Computed properties of Hf3ZrN4 (P4/mmm)

The starting structure is that of HfN (Fm-3m), with 1/4 of the Hf replaced by Zr in one ordered arrangement.

Method
PBEsol: plane-wave DFT (Quantum ESPRESSO), gave the structure
PET-OMAD-S: machine-learned potential, relaxed for itself

Computing times, on virtual CPUs of a shared Intel Xeon server
Method | k-points | One run
PBEsol (Quantum ESPRESSO) | 11×11×4 | 96 s on 4 CPUs
r2SCAN (VASP) | 11×11×4 | not given
HSE06 (VASP) | 6×6×2 | not given
PET-OMAD-S | n/a | under 1 s on 1 CPU
One run is the wall time to compute the 8-atom cell from scratch, at fixed geometry with those k-points, plus any analysis of its bands, orbitals and charges, which differs between methods.

The thermal expansion is from quasi-harmonic theory to first order, for the perfect crystal. Against 85 measured crystals, PBEsol's mean coefficient was typically 8% off in insulators and 12% in metals, mostly too low, and one time in ten a quarter off or more. The phonons were computed in supercells, with k-meshes of their own and a smearing of 0.3 eV. The learned potential's expansion is only a rough guide: typically 10% off PBEsol's, and at times a third or more. A metal's electrons add a small part, which the learned potential leaves out. Against 17 measured crystals, PBEsol was typically 15% off along one axis, and one time in ten a third off or more. The c axis is each cell's own axis of highest symmetry.

Properties
Property | PBEsol | PET-OMAD-S
Formation energy (eV/atom) | −1.957 | −1.947
Volume per atom (Å³) | 11.47 | 11.47
Mean linear thermal expansion coefficient at 300 K (10⁻⁶/K) | 6.10 | 5.38
Thermal expansion coefficient across the c axis at 300 K (10⁻⁶/K) | 6.33 | 5.81

It has no band gap in PBEsol, and the states at the Fermi level are mainly Hf d and Zr d.

Stability
At 0 K, PBEsol finds no imaginary vibration at the zone centre.

Structure
data_Hf3ZrN4
_symmetry_space_group_name_H-M 'P4/mmm'
_symmetry_Int_Tables_number 123
_cell_length_a 3.191
_cell_length_b 3.191
_cell_length_c 9.017
_cell_angle_alpha 90
_cell_angle_beta 90
_cell_angle_gamma 90
loop_
_atom_site_label
_atom_site_fract_x
_atom_site_fract_y
_atom_site_fract_z
N1 0 0 0
N2 0.5 0.5 0.2527
N3 0 0 0.5
Zr1 0.5 0.5 0
Hf1 0 0 0.2488
Hf2 0.5 0.5 0.5